Relaxed structures from a DFT study of interstitial C in AlN (P63mc)

They can include metastable forms, forms that only their symmetry keeps from distorting, and reference structures, such as a clean host or a free molecule. Many lattices were held, and may come from another functional.

A supercell with the defect (36 Al, 1 C and 36 N atoms, charge -2), relaxed in r2SCAN:
73
Lattice="9.3154 0 0 4.6577 8.0673 0 0 0 9.952" pbc="T T T"
Al 6.234 1.801 0.028
Al 9.329 1.763 0.028
Al 10.881 4.431 0
Al 4.681 4.492 0.028
Al 6.195 7.191 0.028
Al 9.282 7.201 0
Al 12.418 7.165 0.003
Al 3.31 1.907 0.15
C 1.754 1.008 0.153
N 6.2 1.795 1.923
N 4.659 4.466 1.923
N 7.768 4.481 1.885
N 10.874 4.472 1.907
N 9.313 7.175 1.907
N 12.404 7.157 1.907
N 9.193 1.835 2.004
N 6.19 7.038 2.004
Al 1.553 0.893 2.144
N 3.234 1.863 2.069
Al 7.728 0.882 2.507
Al 6.219 3.586 2.499
Al 9.304 3.593 2.493
Al 4.631 6.246 2.507
Al 7.768 6.254 2.494
Al 10.86 6.266 2.49
Al 4.691 0.887 2.554
Al 3.118 3.613 2.554
N 1.558 0.895 4.322
N 4.691 0.878 4.436
N 7.728 0.866 4.389
N 3.11 3.617 4.436
N 6.219 3.586 4.404
N 9.324 3.627 4.376
N 4.617 6.253 4.389
N 7.807 6.255 4.376
N 10.872 6.272 4.4
Al 9.308 1.796 4.836
Al 6.213 7.157 4.836
Al 3.101 1.786 4.902
Al 6.227 1.79 5.016
Al 4.668 4.491 5.016
Al 7.775 4.484 4.992
Al 10.868 4.489 5.002
Al 9.325 7.161 5.002
Al 12.42 7.167 5.01
N 9.261 1.84 6.702
N 6.227 7.094 6.703
N 3.118 1.796 6.824
N 6.229 1.797 6.901
N 4.675 4.489 6.901
N 7.772 4.483 6.881
N 10.878 4.486 6.896
N 9.328 7.171 6.896
N 12.434 7.174 6.911
Al 1.507 0.866 7.169
Al 9.322 3.558 7.444
Al 7.746 6.287 7.444
Al 4.659 0.911 7.471
Al 7.823 0.912 7.505
Al 3.122 3.573 7.471
Al 6.222 3.588 7.484
Al 4.704 6.312 7.505
Al 10.877 6.275 7.505
N 1.022 0.586 8.833
N 9.313 3.57 9.341
N 7.752 6.274 9.341
N 4.725 0.921 9.356
N 7.714 0.898 9.406
N 3.164 3.625 9.356
N 6.226 3.59 9.383
N 4.638 6.225 9.407
N 10.847 6.258 9.392
Al 7.782 4.489 9.94

A supercell with the defect (96 Al, 1 C and 96 N atoms, charge -2), relaxed in r2SCAN:
193
Lattice="12.4205 0 0 6.2102 10.7565 0 0 0 14.928" pbc="T T T"
Al 6.258 1.803 0.016
Al 9.291 1.798 0.033
Al 12.415 1.763 0.036
Al 13.982 4.418 0.009
Al 4.69 4.519 0.016
Al 7.779 4.492 0.014
Al 10.88 4.473 0.001
Al 6.202 7.148 0.033
Al 9.313 7.186 0.001
Al 12.415 7.168 0.001
Al 15.519 7.16 0.004
Al 7.734 9.871 0.036
Al 10.817 9.9 0.009
Al 13.96 9.861 0.004
Al 17.077 9.86 0.012
C 1.767 1.02 0.147
Al 3.323 1.919 0.139
N 6.234 1.796 1.917
N 9.276 1.797 1.93
N 4.672 4.501 1.917
N 7.766 4.484 1.914
N 10.86 4.494 1.903
N 13.971 4.471 1.917
N 6.194 7.136 1.929
N 9.322 7.159 1.903
N 12.417 7.169 1.903
N 15.517 7.161 1.909
N 17.055 9.847 1.924
N 10.857 9.864 1.917
N 13.96 9.858 1.909
N 12.286 1.835 1.993
N 7.732 9.723 1.994
Al 1.555 0.898 2.14
N 3.249 1.876 2.058
Al 4.697 0.893 2.548
Al 7.757 0.891 2.509
Al 10.826 0.889 2.519
Al 3.122 3.622 2.548
Al 6.213 3.587 2.501
Al 9.319 3.585 2.495
Al 12.402 3.583 2.511
Al 4.65 6.273 2.509
Al 7.764 6.278 2.495
Al 10.865 6.273 2.487
Al 13.964 6.265 2.486
Al 6.183 8.932 2.519
Al 9.304 8.949 2.511
Al 12.407 8.961 2.486
Al 15.51 8.955 2.491
N 1.554 0.898 4.323
N 4.688 0.882 4.435
N 7.758 0.891 4.408
N 10.838 0.88 4.419
N 3.107 3.62 4.435
N 6.211 3.586 4.405
N 9.313 3.587 4.397
N 12.417 3.607 4.412
N 4.65 6.274 4.408
N 7.763 6.273 4.397
N 10.867 6.275 4.391
N 13.968 6.279 4.391
N 6.181 8.946 4.419
N 9.332 8.951 4.412
N 12.421 8.958 4.391
N 15.507 8.954 4.393
Al 3.086 1.782 4.909
Al 12.436 1.776 4.905
Al 7.755 9.882 4.905
Al 6.216 1.794 5
Al 9.308 1.793 4.984
Al 4.661 4.487 5
Al 7.764 4.483 4.983
Al 10.864 4.484 4.979
Al 13.968 4.491 4.987
Al 6.206 7.165 4.984
Al 9.315 7.167 4.98
Al 12.417 7.169 4.977
Al 15.517 7.168 4.985
Al 17.059 9.85 4.979
Al 10.873 9.852 4.987
Al 13.966 9.855 4.986
N 3.107 1.794 6.845
N 12.414 1.793 6.842
N 7.76 9.855 6.842
N 6.216 1.798 6.893
N 9.302 1.799 6.877
N 4.665 4.485 6.893
N 7.762 4.482 6.882
N 10.856 4.487 6.873
N 13.974 4.493 6.879
N 6.208 7.157 6.877
N 9.314 7.159 6.873
N 12.419 7.17 6.88
N 15.522 7.17 6.886
N 10.878 9.856 6.879
N 13.97 9.858 6.886
N 17.061 9.85 6.868
Al 1.552 0.897 7.412
Al 4.652 0.899 7.445
Al 10.862 0.892 7.426
Al 3.104 3.58 7.445
Al 12.418 3.588 7.427
Al 6.203 8.961 7.426
Al 9.316 8.961 7.427
Al 7.764 0.896 7.477
Al 6.214 3.588 7.477
Al 9.314 3.585 7.47
Al 4.657 6.276 7.477
Al 7.762 6.274 7.47
Al 10.867 6.274 7.469
Al 13.971 6.276 7.476
Al 12.42 8.962 7.476
Al 15.523 8.963 7.479
N 1.551 0.896 9.322
N 4.662 0.898 9.346
N 10.849 0.886 9.314
N 3.108 3.589 9.346
N 12.419 3.61 9.314
N 6.191 8.954 9.315
N 9.336 8.951 9.314
N 7.764 0.895 9.372
N 6.215 3.589 9.369
N 9.316 3.585 9.366
N 4.657 6.278 9.372
N 7.763 6.277 9.366
N 10.872 6.277 9.364
N 13.975 6.28 9.371
N 12.425 8.964 9.371
N 15.526 8.964 9.377
Al 3.108 1.795 9.924
Al 12.391 1.809 9.86
Al 13.972 4.478 9.944
Al 7.762 9.827 9.86
Al 10.863 9.862 9.944
Al 6.211 1.793 9.955
Al 9.325 1.787 9.963
Al 4.658 4.483 9.955
Al 7.766 4.484 9.964
Al 10.872 4.482 9.951
Al 6.21 7.182 9.963
Al 9.317 7.175 9.951
Al 12.421 7.172 9.966
Al 15.526 7.173 9.969
Al 13.975 9.861 9.969
Al 17.088 9.866 9.958
N 12.36 1.839 11.701
N 7.772 9.785 11.701
N 3.099 1.79 11.822
N 6.214 1.798 11.845
N 4.664 4.482 11.846
N 10.867 4.489 11.844
N 13.977 4.477 11.843
N 9.32 7.167 11.844
N 10.866 9.866 11.843
N 9.323 1.789 11.856
N 7.767 4.485 11.858
N 6.211 7.18 11.856
N 12.423 7.173 11.861
N 15.525 7.171 11.864
N 13.973 9.86 11.864
N 17.093 9.869 11.861
Al 1.489 0.86 12.196
Al 4.653 0.906 12.449
Al 3.11 3.577 12.449
Al 6.214 3.588 12.449
Al 9.323 3.581 12.448
Al 12.419 3.565 12.424
Al 7.762 6.284 12.448
Al 10.866 6.274 12.447
Al 9.297 8.974 12.424
Al 7.771 0.901 12.45
Al 10.911 0.908 12.491
Al 4.666 6.28 12.45
Al 13.974 6.264 12.458
Al 6.242 8.996 12.491
Al 12.411 8.97 12.458
Al 15.538 8.971 12.458
N 0.969 0.561 13.847
N 4.752 0.925 14.329
N 7.767 0.895 14.343
N 9.315 3.59 14.349
N 12.411 3.574 14.316
N 3.177 3.653 14.329
N 4.658 6.28 14.343
N 7.766 6.273 14.349
N 10.864 6.273 14.342
N 9.3 8.962 14.316
N 10.777 0.901 14.385
N 6.233 3.599 14.352
N 13.966 6.251 14.354
N 6.168 8.884 14.385
N 12.396 8.97 14.354
N 15.507 8.953 14.352

A supercell with the defect (36 Al, 1 C and 36 N atoms, charge -2), relaxed in HSE06 with r2SCAN's correction to the forces for the k-mesh:
73
Lattice="9.3133 0 0 4.6567 8.0656 0 0 0 9.9491" pbc="T T T"
Al 6.224 1.802 0.018
Al 9.315 1.765 0.017
Al 4.671 4.491 0.018
Al 6.185 7.186 0.017
C 1.744 1.008 0.13
Al 3.3 1.906 0.137
N 6.186 1.793 1.913
N 4.645 4.462 1.913
N 7.754 4.477 1.874
N 10.86 4.468 1.896
N 9.299 7.171 1.896
N 12.389 7.153 1.896
N 9.179 1.832 1.992
N 6.176 7.034 1.993
Al 1.543 0.892 2.128
N 3.218 1.859 2.056
Al 4.679 0.887 2.543
Al 7.716 0.881 2.496
Al 3.107 3.61 2.543
Al 6.207 3.585 2.489
Al 9.292 3.592 2.481
Al 4.62 6.244 2.496
Al 7.756 6.253 2.482
Al 10.847 6.264 2.478
N 1.551 0.897 4.311
N 4.683 0.881 4.425
N 7.719 0.868 4.378
N 3.103 3.618 4.425
N 6.211 3.588 4.393
N 9.316 3.629 4.364
N 4.61 6.254 4.377
N 7.799 6.256 4.364
N 10.863 6.274 4.389
Al 9.298 1.795 4.823
Al 6.202 7.157 4.823
Al 3.09 1.785 4.892
Al 6.217 1.79 5.005
Al 4.658 4.491 5.005
Al 7.764 4.484 4.98
Al 10.857 4.488 4.99
Al 9.314 7.16 4.99
Al 12.409 7.166 4.999
N 9.248 1.838 6.69
N 6.215 7.09 6.69
N 3.106 1.793 6.814
N 6.217 1.795 6.889
N 4.663 4.487 6.889
N 7.759 4.48 6.869
N 10.865 4.484 6.884
N 9.315 7.168 6.884
N 12.42 7.171 6.9
Al 1.496 0.865 7.16
Al 9.311 3.558 7.431
Al 7.735 6.286 7.431
Al 4.65 0.911 7.458
Al 7.814 0.912 7.494
Al 3.113 3.573 7.458
Al 6.212 3.587 7.472
Al 4.696 6.312 7.494
Al 10.865 6.274 7.493
N 1.013 0.587 8.823
N 4.72 0.923 9.343
N 3.157 3.629 9.343
N 9.304 3.572 9.327
N 7.744 6.274 9.327
N 7.704 0.9 9.394
N 6.218 3.592 9.37
N 4.63 6.225 9.394
N 10.838 6.259 9.38
Al 10.87 4.43 9.939
Al 7.772 4.488 9.926
Al 9.271 7.2 9.939
Al 12.407 7.164 9.941

A supercell with the defect (36 Al, 1 C and 36 N atoms, charge -2), relaxed in PBEsol with r2SCAN's correction to the forces for the k-mesh:
73
Lattice="9.3391 0 0 4.6695 8.0879 0 0 0 9.9644" pbc="T T T"
Al 6.238 1.807 0.017
Al 9.335 1.774 0.024
Al 4.682 4.501 0.017
Al 6.203 7.199 0.024
C 1.74 1.005 0.134
Al 3.307 1.91 0.14
N 6.2 1.798 1.915
N 4.657 4.471 1.915
N 7.774 4.489 1.875
N 10.889 4.481 1.899
N 9.325 7.191 1.899
N 12.423 7.172 1.899
N 9.203 1.837 2.002
N 6.193 7.052 2.003
Al 1.544 0.893 2.145
N 3.223 1.861 2.066
Al 4.692 0.887 2.547
Al 7.733 0.881 2.499
Al 3.113 3.622 2.547
Al 6.224 3.595 2.492
Al 9.317 3.605 2.485
Al 4.629 6.258 2.5
Al 7.78 6.268 2.486
Al 10.877 6.281 2.483
N 1.556 0.901 4.305
N 4.699 0.882 4.434
N 7.739 0.868 4.385
N 3.112 3.631 4.434
N 6.229 3.598 4.401
N 9.343 3.642 4.371
N 4.619 6.272 4.385
N 7.824 6.273 4.372
N 10.894 6.291 4.397
Al 9.322 1.801 4.819
Al 6.22 7.175 4.819
Al 3.102 1.792 4.891
Al 6.236 1.796 5.015
Al 4.673 4.505 5.015
Al 7.786 4.496 4.989
Al 10.887 4.502 5
Al 9.342 7.18 5
Al 12.443 7.185 5.01
N 9.275 1.843 6.692
N 6.233 7.111 6.693
N 3.119 1.801 6.817
N 6.239 1.799 6.903
N 4.678 4.503 6.903
N 7.781 4.492 6.882
N 10.895 4.497 6.897
N 9.341 7.188 6.897
N 12.455 7.191 6.915
Al 1.506 0.87 7.158
Al 9.338 3.565 7.441
Al 7.756 6.305 7.441
Al 4.664 0.914 7.466
Al 7.842 0.915 7.508
Al 3.123 3.583 7.466
Al 6.23 3.598 7.483
Al 4.712 6.335 7.508
Al 10.896 6.292 7.506
N 1.022 0.593 8.83
N 9.329 3.58 9.342
N 7.763 6.291 9.342
N 4.729 0.925 9.355
N 7.728 0.903 9.413
N 3.164 3.636 9.355
N 6.235 3.602 9.386
N 4.644 6.245 9.413
N 10.866 6.275 9.398
Al 7.793 4.5 9.939
Al 10.899 4.441 9.953
Al 9.294 7.221 9.953
Al 12.44 7.184 9.957
